Relaxed structures: SnSi4C3Ge2

Films of SnSi4C3Ge2 with (100) faces were cut to different thicknesses. Each has the bulk's composition, and bare surfaces. Indices refer to the conventional cell of the ordered crystal (I-4m2). The in-plane lattice was held at the bulk's, and all atoms relaxed.

The (100) surface of SnSi4C3Ge2 (I-4m2), 3.5 Å film, relaxed in PBEsol (Quantum ESPRESSO):
20
Lattice="3.4549 0 0 0 25.4083 0 0 0 14.7274" pbc="T T F"
Ge 1.727 16.02 3.86
Ge 1.727 9.816 3.968
Si 1.727 13.773 4.496
Si 0 11.165 4.584
C 0 12.968 4.554
Si 0 16.691 5.187
Si 1.727 8.333 5.77
C 0 7.728 6.279
C 0 18.039 6.346
Sn 1.727 18.862 7.074
Sn 0 6.158 7.654
C 1.727 5.335 8.382
C 1.727 20.432 8.448
Si 0 21.037 8.957
Si 1.727 3.987 9.54
Si 1.727 23.869 10.144
C 1.727 0.264 10.174
Si 0 1.069 10.231
Ge 0 22.52 10.759
Ge 0 3.315 10.867

The (100) surface of SnSi4C3Ge2 (I-4m2), 5.2 Å film, relaxed in PBEsol (Quantum ESPRESSO):
30
Lattice="3.4549 0 0 0 25.4083 0 0 0 16.4549" pbc="T T F"
Ge 1.727 10.358 5.878
Ge 1.727 14.898 5.873
Sn 0 7.003 6.51
C 1.727 20.188 6.497
Si 0 20.88 6.623
C 1.727 25.324 6.587
Si 0 0.539 6.756
Si 0 11.669 6.844
Si 0 16.135 6.952
C 1.727 5.764 7.528
Ge 0 2.479 8.227
Si 1.727 4.019 8.227
C 0 8.403 8.227
Si 1.727 9.392 8.227
C 0 12.908 8.227
Si 1.727 14.02 8.227
C 0 17.494 8.227
Sn 1.727 18.833 8.227
Ge 0 22.705 8.227
Si 1.727 24.41 8.227
C 1.727 5.764 8.926
Si 0 16.135 9.503
Si 0 11.669 9.611
Si 0 0.539 9.699
Si 0 20.88 9.832
Sn 0 7.003 9.945
C 1.727 25.324 9.867
C 1.727 20.188 9.958
Ge 1.727 10.358 10.577
Ge 1.727 14.898 10.582

The (100) surface of SnSi4C3Ge2 (I-4m2), 6.9 Å film, relaxed in PBEsol (Quantum ESPRESSO):
40
Lattice="3.4549 0 0 0 25.4083 0 0 0 18.1823" pbc="T T F"
C 1.727 0.327 5.786
Si 0 1.058 5.815
Si 0 20.638 6.138
C 1.727 19.931 6.336
C 1.727 5.916 6.395
Sn 0 7.04 6.744
Ge 1.727 10.291 6.867
Ge 1.727 14.553 6.925
Ge 0 22.805 7.078
Si 1.727 24.427 7.081
Ge 0 2.921 7.215
Si 1.727 4.546 7.568
Si 0 11.45 8.029
Si 0 15.849 7.964
Sn 1.727 18.789 8.175
C 0 17.544 8.717
C 0 7.959 8.76
C 1.727 25.374 8.751
Si 0 1.049 8.913
Si 1.727 8.913 8.959
Si 0 21.617 9.223
Si 1.727 13.753 9.27
C 0 12.67 9.431
C 1.727 20.663 9.422
C 1.727 4.839 9.465
Sn 0 6.084 10.007
Si 1.727 3.145 10.219
Si 1.727 24.155 10.154
Si 0 17.25 10.614
Ge 1.727 15.625 10.967
Ge 1.727 10.1 11.104
Si 0 11.722 11.101
Ge 0 1.849 11.258
Ge 0 22.995 11.315
Sn 1.727 19.744 11.438
C 0 7.227 11.847
C 0 18.62 11.787
Si 1.727 7.934 12.044
C 0 13.032 12.396
Si 1.727 13.762 12.367
